Relaxed structures: Ga8As7Sb

The amount of Al in Ga8As7Sb was varied, by putting it in place of one Ga atom (site 8 of 8) in cells of 48 and 16 atoms. In each cell the atoms and the lattice relaxed.

Ga8As7Sb (P3m1), relaxed in r2SCAN (our DFT code):
{"group": "P3m1", "cell": {"a": 4.036, "c": 26.636}, "sites": [["As", "1a", 0, 0, 0.2221], ["As", "1a", 0, 0, 0.4685], ["As", "1a", 0, 0, 0.7149], ["As", "1c", "2/3", "1/3", 0.099], ["As", "1c", "2/3", "1/3", 0.3453], ["As", "1c", "2/3", "1/3", 0.5917], ["As", "1c", "2/3", "1/3", 0.8381], ["Ga", "1a", 0, 0, 0.1295], ["Ga", "1a", 0, 0, 0.3759], ["Ga", "1a", 0, 0, 0.6223], ["Ga", "1a", 0, 0, 0.8687], ["Ga", "1c", "2/3", "1/3", 0.007], ["Ga", "1c", "2/3", "1/3", 0.2527], ["Ga", "1c", "2/3", "1/3", 0.4991], ["Ga", "1c", "2/3", "1/3", 0.7455], ["Sb", "1a", 0, 0, 0.968]]}

Ga8As7Sb (P3m1), relaxed in PBEsol (our DFT code):
{"group": "P3m1", "cell": {"a": 4.031, "c": 26.584}, "sites": [["As", "1a", 0, 0, 0.2225], ["As", "1a", 0, 0, 0.4686], ["As", "1a", 0, 0, 0.7146], ["As", "1c", "2/3", "1/3", 0.0994], ["As", "1c", "2/3", "1/3", 0.3456], ["As", "1c", "2/3", "1/3", 0.5916], ["As", "1c", "2/3", "1/3", 0.8378], ["Ga", "1a", 0, 0, 0.1301], ["Ga", "1a", 0, 0, 0.376], ["Ga", "1a", 0, 0, 0.6218], ["Ga", "1a", 0, 0, 0.8679], ["Ga", "1c", "2/3", "1/3", 0.0077], ["Ga", "1c", "2/3", "1/3", 0.2531], ["Ga", "1c", "2/3", "1/3", 0.4989], ["Ga", "1c", "2/3", "1/3", 0.7448], ["Sb", "1a", 0, 0, 0.9675]]}

Ga8As7Sb (P3m1), relaxed in vdW-DF3-opt1 (Quantum ESPRESSO):
{"group": "P3m1", "cell": {"a": 4.045, "c": 26.701}, "sites": [["As", "1a", 0, 0, 0.2224], ["As", "1a", 0, 0, 0.4686], ["As", "1a", 0, 0, 0.7147], ["As", "1c", "2/3", "1/3", 0.0992], ["As", "1c", "2/3", "1/3", 0.3455], ["As", "1c", "2/3", "1/3", 0.5917], ["As", "1c", "2/3", "1/3", 0.8378], ["Ga", "1a", 0, 0, 0.13], ["Ga", "1a", 0, 0, 0.3761], ["Ga", "1a", 0, 0, 0.6219], ["Ga", "1a", 0, 0, 0.8681], ["Ga", "1c", "2/3", "1/3", 0.0075], ["Ga", "1c", "2/3", "1/3", 0.2531], ["Ga", "1c", "2/3", "1/3", 0.499], ["Ga", "1c", "2/3", "1/3", 0.7449], ["Sb", "1a", 0, 0, 0.9675]]}

Ga8As7Sb (P3m1), relaxed in r2SCAN+D4 (our DFT code):
{"group": "P3m1", "cell": {"a": 4.018, "c": 26.527}, "sites": [["As", "1a", 0, 0, 0.2221], ["As", "1a", 0, 0, 0.4685], ["As", "1a", 0, 0, 0.7148], ["As", "1c", "2/3", "1/3", 0.099], ["As", "1c", "2/3", "1/3", 0.3453], ["As", "1c", "2/3", "1/3", 0.5917], ["As", "1c", "2/3", "1/3", 0.8381], ["Ga", "1a", 0, 0, 0.1295], ["Ga", "1a", 0, 0, 0.3759], ["Ga", "1a", 0, 0, 0.6223], ["Ga", "1a", 0, 0, 0.8686], ["Ga", "1c", "2/3", "1/3", 0.0071], ["Ga", "1c", "2/3", "1/3", 0.2527], ["Ga", "1c", "2/3", "1/3", 0.4991], ["Ga", "1c", "2/3", "1/3", 0.7455], ["Sb", "1a", 0, 0, 0.9679]]}

Ga8As7Sb (P3m1), relaxed in HSE06 (our DFT code):
{"group": "P3m1", "cell": {"a": 4.049, "c": 26.677}, "sites": [["As", "1a", 0, 0, 0.2221], ["As", "1a", 0, 0, 0.4685], ["As", "1a", 0, 0, 0.715], ["As", "1c", "2/3", "1/3", 0.0989], ["As", "1c", "2/3", "1/3", 0.3453], ["As", "1c", "2/3", "1/3", 0.5918], ["As", "1c", "2/3", "1/3", 0.8383], ["Ga", "1a", 0, 0, 0.1293], ["Ga", "1a", 0, 0, 0.3758], ["Ga", "1a", 0, 0, 0.6223], ["Ga", "1a", 0, 0, 0.8687], ["Ga", "1c", "2/3", "1/3", 0.0068], ["Ga", "1c", "2/3", "1/3", 0.2526], ["Ga", "1c", "2/3", "1/3", 0.499], ["Ga", "1c", "2/3", "1/3", 0.7455], ["Sb", "1a", 0, 0, 0.9681]]}

Ga8As7Sb (P3m1), relaxed in B3LYP (our DFT code):
{"group": "P3m1", "cell": {"a": 4.106, "c": 27.071}, "sites": [["As", "1a", 0, 0, 0.2218], ["As", "1a", 0, 0, 0.4685], ["As", "1a", 0, 0, 0.7151], ["As", "1c", "2/3", "1/3", 0.0985], ["As", "1c", "2/3", "1/3", 0.3451], ["As", "1c", "2/3", "1/3", 0.5918], ["As", "1c", "2/3", "1/3", 0.8385], ["Ga", "1a", 0, 0, 0.129], ["Ga", "1a", 0, 0, 0.3758], ["Ga", "1a", 0, 0, 0.6225], ["Ga", "1a", 0, 0, 0.8693], ["Ga", "1c", "2/3", "1/3", 0.0061], ["Ga", "1c", "2/3", "1/3", 0.2524], ["Ga", "1c", "2/3", "1/3", 0.4992], ["Ga", "1c", "2/3", "1/3", 0.7458], ["Sb", "1a", 0, 0, 0.9685]]}

Al substituting for Ga (site 8 of 8) in Ga8As7Sb (P3m1), 4.17% Al, relaxed in r2SCAN (our DFT code):
{"group": "P31m", "cell": {"a": 6.988, "c": 26.638}, "sites": [["Al", "1a", 0, 0, 0.8679], ["As", "1a", 0, 0, 0.2221], ["As", "1a", 0, 0, 0.4684], ["As", "1a", 0, 0, 0.7149], ["As", "2b", "1/3", "2/3", 0.2221], ["As", "2b", "1/3", "2/3", 0.4685], ["As", "2b", "1/3", "2/3", 0.7147], ["As", "3c", 0, 0.666, 0.838], ["As", "3c", 0, 0.6667, 0.3453], ["As", "3c", 0, 0.6667, 0.099], ["As", "3c", 0, 0.6667, 0.5916], ["Ga", "1a", 0, 0, 0.1296], ["Ga", "1a", 0, 0, 0.3759], ["Ga", "1a", 0, 0, 0.6223], ["Ga", "2b", "1/3", "2/3", 0.1295], ["Ga", "2b", "1/3", "2/3", 0.3759], ["Ga", "2b", "1/3", "2/3", 0.6222], ["Ga", "2b", "1/3", "2/3", 0.8688], ["Ga", "3c", 0, 0.6661, 0.7455], ["Ga", "3c", 0, 0.6667, 0.2528], ["Ga", "3c", 0, 0.6667, 0.4991], ["Ga", "3c", 0, 0.6673, 0.0071], ["Sb", "1a", 0, 0, 0.9677], ["Sb", "2b", "1/3", "2/3", 0.9682]]}

Al substituting for Ga (site 8 of 8) in Ga8As7Sb (P3m1), 4.17% Al, relaxed in PBEsol (our DFT code):
{"group": "P31m", "cell": {"a": 6.98, "c": 26.628}, "sites": [["Al", "1a", 0, 0, 0.8671], ["As", "1a", 0, 0, 0.2225], ["As", "1a", 0, 0, 0.4685], ["As", "1a", 0, 0, 0.7147], ["As", "2b", "1/3", "2/3", 0.2225], ["As", "2b", "1/3", "2/3", 0.4685], ["As", "2b", "1/3", "2/3", 0.7144], ["As", "3c", 0, 0.6655, 0.8376], ["As", "3c", 0, 0.6666, 0.3456], ["As", "3c", 0, 0.6667, 0.0996], ["As", "3c", 0, 0.6668, 0.5915], ["Ga", "1a", 0, 0, 0.1302], ["Ga", "1a", 0, 0, 0.376], ["Ga", "1a", 0, 0, 0.6219], ["Ga", "2b", "1/3", "2/3", 0.1302], ["Ga", "2b", "1/3", "2/3", 0.3761], ["Ga", "2b", "1/3", "2/3", 0.6217], ["Ga", "2b", "1/3", "2/3", 0.868], ["Ga", "3c", 0, 0.6661, 0.7448], ["Ga", "3c", 0, 0.6666, 0.2532], ["Ga", "3c", 0, 0.6667, 0.4989], ["Ga", "3c", 0, 0.6671, 0.0081], ["Sb", "1a", 0, 0, 0.9673], ["Sb", "2b", "1/3", "2/3", 0.9676]]}

Al substituting for Ga (site 8 of 8) in Ga8As7Sb (P3m1), 4.17% Al, relaxed in HSE06 (our DFT code):
{"group": "P31m", "cell": {"a": 7.009, "c": 26.693}, "sites": [["Al", "1a", 0, 0, 0.868], ["As", "1a", 0, 0, 0.2221], ["As", "1a", 0, 0, 0.4685], ["As", "1a", 0, 0, 0.715], ["As", "2b", "1/3", "2/3", 0.2221], ["As", "2b", "1/3", "2/3", 0.4685], ["As", "2b", "1/3", "2/3", 0.7149], ["As", "3c", 0, 0.6664, 0.8382], ["As", "3c", 0, 0.6667, 0.3453], ["As", "3c", 0, 0.6667, 0.5917], ["As", "3c", 0, 0.6667, 0.099], ["Ga", "1a", 0, 0, 0.1295], ["Ga", "1a", 0, 0, 0.3759], ["Ga", "1a", 0, 0, 0.6223], ["Ga", "2b", "1/3", "2/3", 0.1294], ["Ga", "2b", "1/3", "2/3", 0.3759], ["Ga", "2b", "1/3", "2/3", 0.6222], ["Ga", "2b", "1/3", "2/3", 0.8688], ["Ga", "3c", 0, 0.6663, 0.7455], ["Ga", "3c", 0, 0.6666, 0.2527], ["Ga", "3c", 0, 0.6667, 0.4991], ["Ga", "3c", 0, 0.6673, 0.0069], ["Sb", "1a", 0, 0, 0.9677], ["Sb", "2b", "1/3", "2/3", 0.9682]]}

Al substituting for Ga (site 8 of 8) in Ga8As7Sb (P3m1), 12.5% Al, relaxed in r2SCAN (our DFT code):
16
Lattice="4.0369 0 0 -2.0185 3.4961 0 0 0 26.6495" pbc="T T T"
Ga 2.018 1.165 0.195
As 2.018 1.165 2.644
Ga 0 0 3.455
As 0 0 5.922
Ga 2.018 1.165 6.737
As 2.018 1.165 9.204
Ga 0 0 10.018
As 0 0 12.485
Ga 2.018 1.165 13.299
As 2.018 1.165 15.766
Ga 0 0 16.58
As 0 0 19.047
Ga 2.018 1.165 19.864
As 2.018 1.165 22.333
Al 0 0 23.133
Sb 0 0 25.799

Al substituting for Ga (site 8 of 8) in Ga8As7Sb (P3m1), 12.5% Al, relaxed in PBEsol (our DFT code):
16
Lattice="4.033 0 0 -2.0165 3.4926 0 0 0 26.604" pbc="T T T"
Ga 2.016 1.164 0.217
As 2.016 1.164 2.655
Ga 0 0 3.465
As 0 0 5.924
Ga 2.016 1.164 6.736
As 2.016 1.164 9.196
Ga 0 0 10.003
As 0 0 12.466
Ga 2.016 1.164 13.27
As 2.016 1.164 15.736
Ga 0 0 16.539
As 0 0 19.007
Ga 2.016 1.164 19.81
As 2.016 1.164 22.282
Al 0 0 23.076
Sb 0 0 25.746

Al substituting for Ga (site 8 of 8) in Ga8As7Sb (P3m1), 12.5% Al, relaxed in vdW-DF3-opt1 (Quantum ESPRESSO):
16
Lattice="4.0452 0 0 -2.0226 3.5033 0 0 0 26.7201" pbc="T T T"
Ga 2.023 1.168 0.208
As 2.023 1.168 2.655
Ga 0 0 3.474
As 0 0 5.942
Ga 2.023 1.168 6.762
As 2.023 1.168 9.232
Ga 0 0 10.048
As 0 0 12.52
Ga 2.023 1.168 13.332
As 2.023 1.168 15.807
Ga 0 0 16.618
As 0 0 19.095
Ga 2.023 1.168 19.906
As 2.023 1.168 22.389
Al 0 0 23.184
Sb 0 0 25.856

Al substituting for Ga (site 8 of 8) in Ga8As7Sb (P3m1), 12.5% Al, relaxed in r2SCAN+D4 (our DFT code):
16
Lattice="4.02 0 0 -2.01 3.4814 0 0 0 26.547" pbc="T T T"
Ga 2.01 1.16 0.197
As 2.01 1.16 2.636
Ga 0 0 3.444
As 0 0 5.9
Ga 2.01 1.16 6.712
As 2.01 1.16 9.169
Ga 0 0 9.98
As 0 0 12.436
Ga 2.01 1.16 13.248
As 2.01 1.16 15.704
Ga 0 0 16.515
As 0 0 18.972
Ga 2.01 1.16 19.786
As 2.01 1.16 22.245
Al 0 0 23.043
Sb 0 0 25.698

Al substituting for Ga (site 8 of 8) in Ga8As7Sb (P3m1), 12.5% Al, relaxed in HSE06 (our DFT code):
16
Lattice="4.0495 0 0 -2.0248 3.507 0 0 0 26.6834" pbc="T T T"
Ga 2.025 1.169 0.186
As 2.025 1.169 2.644
Ga 0 0 3.454
As 0 0 5.928
Ga 2.025 1.169 6.742
As 2.025 1.169 9.216
Ga 0 0 10.029
As 0 0 12.503
Ga 2.025 1.169 13.316
As 2.025 1.169 15.79
Ga 0 0 16.603
As 0 0 19.078
Ga 2.025 1.169 19.892
As 2.025 1.169 22.367
Al 0 0 23.165
Sb 0 0 25.831

Al substituting for Ga (site 8 of 8) in Ga8As7Sb (P3m1), 12.5% Al, relaxed in B3LYP (our DFT code):
16
Lattice="4.1037 0 0 -2.0519 3.554 0 0 0 27.0868" pbc="T T T"
Ga 2.052 1.185 0.172
As 2.052 1.185 2.668
Ga 0 0 3.497
As 0 0 6.008
Ga 2.052 1.185 6.839
As 2.052 1.185 9.35
Ga 0 0 10.181
As 0 0 12.692
Ga 2.052 1.185 13.523
As 2.052 1.185 16.033
Ga 0 0 16.864
As 0 0 19.374
Ga 2.052 1.185 20.209
As 2.052 1.185 22.721
Al 0 0 23.522
Sb 0 0 26.218
